Relaxed structures: GeSb2SeTe3

In a sheet of GeSb2SeTe3, every Sb atom was replaced by Sc or Bi. Each began in the structure of GeSb2SeTe3, and the atoms and the in-plane lattice relaxed within its symmetry.

A sheet of GeSc2SeTe3, relaxed in PBEsol (GPAW):
7
Lattice="3.933 0 0 -1.9665 3.4061 0 0 0 23.826" pbc="T T F"
Te 0 0 6.838
Sc 1.967 1.135 8.48
Se 0 2.271 10.15
Sc 0 0 11.718
Te 1.967 1.135 13.451
Ge 0 2.271 15.706
Te 0 0 17.217

A sheet of GeBi2SeTe3, relaxed in PBEsol (GPAW):
7
Lattice="4.2028 0 0 -2.1014 3.6397 0 0 0 24.577" pbc="T T F"
Te 0 0 6.801
Bi 2.101 1.213 8.59
Se 0 2.426 10.461
Bi 0 0 12.336
Te 2.101 1.213 14.157
Ge 0 2.426 16.228
Te 0 0 17.627
